Relaxed structures: SrCu2O3

Biaxial strain was applied to SrCu2O3 in the (001) plane. Positive strain is tensile. Indices refer to the conventional cell of the ordered crystal (Cmmm). The atoms and the rest of the lattice relaxed, so that the only stress is the imposed one.

SrCu2O3 (Cmmm), relaxed in PBE (Quantum ESPRESSO) (doubtful):
{"group": "Cmmm", "cell": {"a": 3.981, "b": 11.579, "c": 3.553}, "sites": [["Cu", "4i", 0, 0.3349, 0], ["O", "2b", 0, 0.5, 0], ["O", "4i", 0, 0.1701, 0], ["Sr", "2d", 0, 0, 0.5]]}

SrCu2O3 (Cmmm), -1% biaxial strain in the (001) plane, relaxed in PBE (Quantum ESPRESSO) (doubtful):
{"group": "Cmmm", "cell": {"a": 3.941, "b": 11.463, "c": 3.581}, "sites": [["Cu", "4i", 0, 0.3349, 0], ["O", "2b", 0, 0.5, 0], ["O", "4i", 0, 0.1691, 0], ["Sr", "2d", 0, 0, 0.5]]}

SrCu2O3 (Cmmm), -2% biaxial strain in the (001) plane, relaxed in PBE (Quantum ESPRESSO) (doubtful):
{"group": "Cmmm", "cell": {"a": 3.901, "b": 11.347, "c": 3.612}, "sites": [["Cu", "4i", 0, 0.3348, 0], ["O", "2b", 0, 0.5, 0], ["O", "4i", 0, 0.1679, 0], ["Sr", "2d", 0, 0, 0.5]]}

SrCu2O3 (Cmmm), -3% biaxial strain in the (001) plane, relaxed in PBE (Quantum ESPRESSO) (doubtful):
{"group": "Cmmm", "cell": {"a": 3.862, "b": 11.231, "c": 3.638}, "sites": [["Cu", "4i", 0, 0.3347, 0], ["O", "2b", 0, 0.5, 0], ["O", "4i", 0, 0.1667, 0], ["Sr", "2d", 0, 0, 0.5]]}

SrCu2O3 (Cmmm), -3% biaxial strain in the (001) plane, other dimensions held, relaxed in PBE (Quantum ESPRESSO) (doubtful):
{"group": "Cmmm", "cell": {"a": 3.862, "b": 11.231, "c": 3.553}, "sites": [["Cu", "4i", 0, 0.3346, 0], ["O", "2b", 0, 0.5, 0], ["O", "4i", 0, 0.1671, 0], ["Sr", "2d", 0, 0, 0.5]]}
